MnFePtNi9 (P3m1)

The starting structure is that of Ni3Fe (Pm-3m), with 1/3 of the Fe replaced by Pt and 1/3 of the Fe replaced by Mn in one ordered arrangement.

We optimised the atoms and lattice with plane-wave PBEsol in VASP, keeping the symmetry. For comparison we relaxed it with the machine-learned potential MACE-MPA-0.

Computing times, on virtual CPUs of a shared server
Method | k-points | One run
PBEsol (VASP) | 8×8×5 | 2.6 min on 8 CPUs
MACE-MPA-0 | n/a | under 1 s on 1 CPU
One run is the wall time to compute the 12-atom cell from scratch, at fixed geometry with those k-points, plus any analysis of its bands, orbitals and charges, which differs between methods.

The density of states is a broadened average over interpolated bands, and can be 20% or more from the value at the Fermi level itself. The formation energy's elemental references include antiferromagnetic fcc Mn. The spins were started parallel, and another order may lie lower. The k-mesh alone can make changes of about 3% in the density of states, so its trend here is hardly resolved.

The crystal is trigonal, P3m1 (No. 156), with a = 5.004 Å, c = 6.130 Å. Its sites are Mn 1c (2/3, 1/3, 0.334); Fe 1b (1/3, 2/3, 0.662); Ni 3d (0.0021, 0.5010, 0.997), 3d (0.3354, 0.1677, 0.663), 3d (0.1687, 0.3374, 0.340); Pt 1a (0, 0, 0.003).

Property | Method and value
Formation energy (eV/atom) | PBEsol gives −0.067, MACE-MPA-0 gives −0.086
Spin moment per atom (μB) | PBEsol gives 0.98
Volume per atom (Å³) | PBEsol gives 11.08, MACE-MPA-0 gives 11.64
Bulk modulus (GPa) | MACE-MPA-0 gives 206
Density of states within 0.4 eV of E_F (states/eV per atom) | PBEsol gives 1.12

It has no band gap in PBEsol, and the states at the Fermi level are mainly Ni d.

At 0 K, MACE-MPA-0 finds no imaginary vibration in a supercell of 48 atoms.